Relaxed structures: BaMoO3

In BaMoO3, every O atom was replaced by S or Se. Each began in the structure of BaMoO3, and the atoms and the lattice relaxed within its symmetry.

BaMoO3 (Pm-3m), relaxed in WC (Quantum ESPRESSO):
{"group": "Pm-3m", "cell": {"a": 4.023}, "sites": [["Ba", "1a", 0, 0, 0], ["Mo", "1b", 0.5, 0.5, 0.5], ["O", "3c", 0, 0.5, 0.5]]}

BaMoO3 (Pm-3m), relaxed in rMS-RPBEl (VASP):
{"group": "Pm-3m", "cell": {"a": 4.062}, "sites": [["Ba", "1a", 0, 0, 0], ["Mo", "1b", 0.5, 0.5, 0.5], ["O", "3c", 0, 0.5, 0.5]]}

BaMoO3 (Pm-3m), relaxed in r2SCAN+rVV10 (VASP):
{"group": "Pm-3m", "cell": {"a": 4.029}, "sites": [["Ba", "1a", 0, 0, 0], ["Mo", "1b", 0.5, 0.5, 0.5], ["O", "3c", 0, 0.5, 0.5]]}

BaMoO3 (Pm-3m), relaxed in HSE06 (our DFT code):
{"group": "Pm-3m", "cell": {"a": 4.014}, "sites": [["Ba", "1a", 0, 0, 0], ["Mo", "1b", 0.5, 0.5, 0.5], ["O", "3c", 0, 0.5, 0.5]]}

BaMoO3 (Pm-3m), relaxed in HSE12 (our DFT code):
{"group": "Pm-3m", "cell": {"a": 4.005}, "sites": [["Ba", "1a", 0, 0, 0], ["Mo", "1b", 0.5, 0.5, 0.5], ["O", "3c", 0, 0.5, 0.5]]}

BaMoS3 (Pm-3m), unstable to distortion according to a learned potential, relaxed in PBEsol (GPAW):
{"group": "Pm-3m", "cell": {"a": 4.745}, "sites": [["Ba", "1a", 0, 0, 0], ["Mo", "1b", 0.5, 0.5, 0.5], ["S", "3c", 0, 0.5, 0.5]]}

BaMoS3 (Pm-3m), unstable to distortion according to a learned potential, relaxed in rMS-RPBEl (VASP):
{"group": "Pm-3m", "cell": {"a": 4.814}, "sites": [["Ba", "1a", 0, 0, 0], ["Mo", "1b", 0.5, 0.5, 0.5], ["S", "3c", 0, 0.5, 0.5]]}

BaMoS3 (Pm-3m), unstable to distortion according to a learned potential, relaxed in HSE06 (our DFT code):
{"group": "Pm-3m", "cell": {"a": 4.765}, "sites": [["Ba", "1a", 0, 0, 0], ["Mo", "1b", 0.5, 0.5, 0.5], ["S", "3c", 0, 0.5, 0.5]]}

BaMoS3 (Pm-3m), unstable to distortion according to a learned potential, relaxed in HSE12 (our DFT code):
{"group": "Pm-3m", "cell": {"a": 4.758}, "sites": [["Ba", "1a", 0, 0, 0], ["Mo", "1b", 0.5, 0.5, 0.5], ["S", "3c", 0, 0.5, 0.5]]}

BaMoSe3 (Pm-3m), unstable to distortion according to a learned potential, relaxed in WC (Quantum ESPRESSO):
{"group": "Pm-3m", "cell": {"a": 4.988}, "sites": [["Ba", "1a", 0, 0, 0], ["Mo", "1b", 0.5, 0.5, 0.5], ["Se", "3c", 0, 0.5, 0.5]]}

BaMoSe3 (Pm-3m), unstable to distortion according to a learned potential, relaxed in rMS-RPBEl (VASP):
{"group": "Pm-3m", "cell": {"a": 5.055}, "sites": [["Ba", "1a", 0, 0, 0], ["Mo", "1b", 0.5, 0.5, 0.5], ["Se", "3c", 0, 0.5, 0.5]]}

BaMoSe3 (Pm-3m), unstable to distortion according to a learned potential, relaxed in r2SCAN+rVV10 (VASP):
{"group": "Pm-3m", "cell": {"a": 5.02}, "sites": [["Ba", "1a", 0, 0, 0], ["Mo", "1b", 0.5, 0.5, 0.5], ["Se", "3c", 0, 0.5, 0.5]]}

BaMoSe3 (Pm-3m), unstable to distortion according to a learned potential, relaxed in HSE06 (our DFT code):
{"group": "Pm-3m", "cell": {"a": 5.009}, "sites": [["Ba", "1a", 0, 0, 0], ["Mo", "1b", 0.5, 0.5, 0.5], ["Se", "3c", 0, 0.5, 0.5]]}

BaMoSe3 (Pm-3m), unstable to distortion according to a learned potential, relaxed in HSE12 (our DFT code):
{"group": "Pm-3m", "cell": {"a": 5.001}, "sites": [["Ba", "1a", 0, 0, 0], ["Mo", "1b", 0.5, 0.5, 0.5], ["Se", "3c", 0, 0.5, 0.5]]}
